LiBVO4 (Pnma)

The starting structure is Materials Project mp-756511.

Method
VASP relaxed the atoms and the lattice in PBE+U, with PBE PAW potentials (Li_sv, B, O, V_pv), a 520 eV cutoff, Gaussian smearing of 0.05 eV, U = 3.25 eV on V d and 3×7×3 k-points along the computed cell's own vectors. r2SCAN was run once at that geometry, with no U, from the same starting spins. The spins are collinear and spin–orbit coupling is left out, so no moment has an orbital part. An atom's moment is the part within a sphere round it, so the atoms' moments needn't add up to the cell's. In a test, such moments on V to Ni lay typically 0.2 to 0.4 μB from measured ordered moments. In a test, a search of spin orders like the one below ended with antiparallel spins for three in four known antiferromagnets, and with parallel ones for seven in eight ferromagnets.

Computing times, on virtual CPUs of a shared Intel Xeon server
Method | k-points | Work | Runs | Total CPU time
PBE+U (VASP) | 3×7×3 | 1 cell of 28 atoms, relaxed | 4 | 72 min
r2SCAN (VASP) | 3×7×3 | 1 cell of 28 atoms, fixed geometry | 1 | 48 min
A total includes any relaxation, mostly from another method's geometry, and further runs for band edges, spin states, other properties or references, whose cells and meshes can differ.

The PBE+U formation energy is against the pure elements, each relaxed by the same method but with no U on V. It includes the fitted corrections of Wang et al. (2021) that the Materials Project uses: −0.687 eV for each O and −1.700 eV for each V. In a test on known compounds, such values lay typically 0.05 eV per atom from measured enthalpies, and over 0.18 in one case of ten. It doesn't show whether the crystal is stable against other compounds.

Results
Property | Method and value
Net spin moment of the 28-atom cell | PBE+U gives 4.00 μB, r2SCAN gives 4.00 μB
Formation energy | PBE+U gives −2.608 eV/atom
Volume | PBE+U gives 9.52 Å³ per atom

In PBE+U the state given has parallel spins, and a gap at the computed k-points. Its spins started with sizes of 3 μB on V. The crystal was first relaxed from a start with parallel spins, and two other patterns of signs were then tried at that geometry. The first state is the one given. The nearest other had antiparallel spins that cancel, and lay within 1 meV per atom of V of it, above or below. So small a difference leaves the true order open. The relaxation kept the symmetry of the atoms and their starting spins. Any distortions of under 0.02 Å were then averaged out.

Structure
The crystal is orthorhombic, Pnma (No. 62), with a = 9.121 Å, b = 3.111 Å, c = 9.399 Å. These and the sites are of the conventional cell, and the computed one has 28 atoms.

Element | Site | Position | Spin moment in PBE+U (μB) | Spin moment in r2SCAN (μB)
Li | 4c | 0.1245, 3/4, 0.0648 | 0.00 | 0.00
B | 4c | 0.1621, 3/4, 0.3870 | 0.01 | 0.01
O | 4c | 0.4764, 1/4, 0.3719 | −0.11 | −0.13
O | 4c | 0.0095, 3/4, 0.3662 | 0.00 | 0.00
O | 4c | 0.2781, 1/4, 0.0179 | −0.01 | −0.01
O | 4c | 0.2484, 3/4, 0.2612 | 0.00 | 0.01
V | 4c | 0.3917, 1/4, 0.2124 | 1.09 | 1.08